GaAlPBi (Pmn21)

GaAlPBi was derived from GaAlNSb (Pmn21; itself made from GaN by substitution) by replacing Sb by Bi, then replacing N by P.

r2SCAN+rVV10: meta-GGA DFT (VASP), gave the structure
rev-vdW-DF2: plane-wave DFT (VASP), relaxed for itself

Computing times, on virtual CPUs of a shared Intel Xeon server
Method | k-points | One run
r2SCAN+rVV10 (VASP) | 11×4×6 | 3.3 min on 4 CPUs
rev-vdW-DF2 (VASP) | 11×4×6 | 2 min on 4 CPUs
HSE06 (VASP) | 10×4×6 | 47 min on 16 CPUs
One run is the wall time to compute the 8-atom cell from scratch, at fixed geometry with those k-points, plus any analysis of its bands, orbitals and charges, which differs between methods. HSE06 (VASP) takes its exact exchange from every second k-point along each axis.

An atom moved by 1.0 Å as the cell relaxed, so its bonds may not be those that it was built with. The cell's proportions changed by 65% as it relaxed. The formation energy's elemental references include orthorhombic P. The density of states is a broadened average over interpolated bands, and can be 20% or more from the value at the Fermi level itself.

The crystal is orthorhombic (Pmn21). Its primitive cell in POSCAR format:
GaAlPBi
1.0
0 4.1258 0
0 0 7.2417
6.7796 0 0
P Al Ga Bi
2 2 2 2
Direct
0.5 0.5661 0.117
0 0.4339 0.617
0.5 0.8801 0.0265
0 0.1199 0.5265
0.5 0.562 0.4748
0 0.438 0.9748
0.5 0.9072 0.6317
0 0.0928 0.1317

Property | Method and value
Formation energy (eV/atom) | r2SCAN+rVV10 gives −0.152, rev-vdW-DF2 gives −0.105
Volume per atom (Å³) | r2SCAN+rVV10 gives 25.32, rev-vdW-DF2 gives 25.97
Density of states at E_F (states/eV per atom) | r2SCAN+rVV10 gives 0.04, rev-vdW-DF2 gives 0.07

It has no band gap in r2SCAN+rVV10.